Y4FeGa6Ge6 (Im-3m)

The starting structure is Materials Project mp-1216502.

Method
VASP relaxed the atoms and the lattice in PBE, with PBE PAW potentials (Fe_pv, Ga_d, Ge_d, Y_sv), a 520 eV cutoff, Gaussian smearing of 0.1 eV and 4×4×4 k-points along the computed cell's own vectors. The spins are collinear and spin–orbit coupling is left out, so no moment has an orbital part. An atom's moment is the part within a sphere round it, so the atoms' moments needn't add up to the cell's.

Computing times, on virtual CPUs of a shared server
Method | k-points | Work | Runs | Total CPU time
PBE (VASP) | 4×4×4 | 1 cell of 17 atoms, relaxed | 3 | 59 min
A total includes any relaxation, mostly from another method's geometry, and further runs for band edges, spin states, other properties or references, whose cells and meshes can differ.

The PBE formation energy is against the pure elements, each relaxed by the same method, and has no fitted corrections. In a test on known compounds, such values lay typically 0.05 eV per atom from measured enthalpies, and over 0.18 in one case of ten. It doesn't show whether the crystal is stable against other compounds.

Structure
The crystal is cubic (Im-3m). Its 17-atom cell in JSON:
{"lattice_angstrom": [[-4.3106, 4.3106, 4.3106], [4.3106, -4.3106, 4.3106], [4.3106, 4.3106, -4.3106]], "species": ["Fe", "Ga", "Ga", "Ga", "Ga", "Ga", "Ga", "Ge", "Ge", "Ge", "Ge", "Ge", "Ge", "Y", "Y", "Y", "Y"], "fractional": [[0.0, 0.0, 0.0], [0.75, 0.25, 0.5], [0.75, 0.5, 0.25], [0.5, 0.25, 0.75], [0.25, 0.5, 0.75], [0.25, 0.75, 0.5], [0.5, 0.75, 0.25], [0.7122, 0.7122, 0.0], [0.2878, 0.0, 0.2878], [0.0, 0.2878, 0.2878], [0.2878, 0.2878, 0.0], [0.7122, 0.0, 0.7122], [0.0, 0.7122, 0.7122], [0.0, 0.0, 0.5], [0.0, 0.5, 0.0], [0.5, 0.0, 0.0], [0.5, 0.5, 0.5]]}

Spin moments in μB, in the same order of atoms:
PBE: 0.00 0.00 0.00 0.00 0.00 0.00 0.00 0.00 0.00 0.00 0.00 0.00 0.00 0.00 0.00 0.00 0.00

Results
Property | Method and value
Net spin moment of the 17-atom cell | PBE gives 0.00 μB
Formation energy | PBE gives −0.481 eV/atom
Volume | PBE gives 18.85 Å³ per atom

In PBE the state given has no atom with a moment of 0.1 μB or more, and no gap or one of under 0.1 eV. Its spins started with sizes of 3 μB on Fe. The crystal was relaxed from a start with parallel spins. No antiparallel start was tried, and one might keep its moments. The relaxation kept the symmetry of the atoms and their starting spins. Any distortions of under 0.02 Å were then averaged out.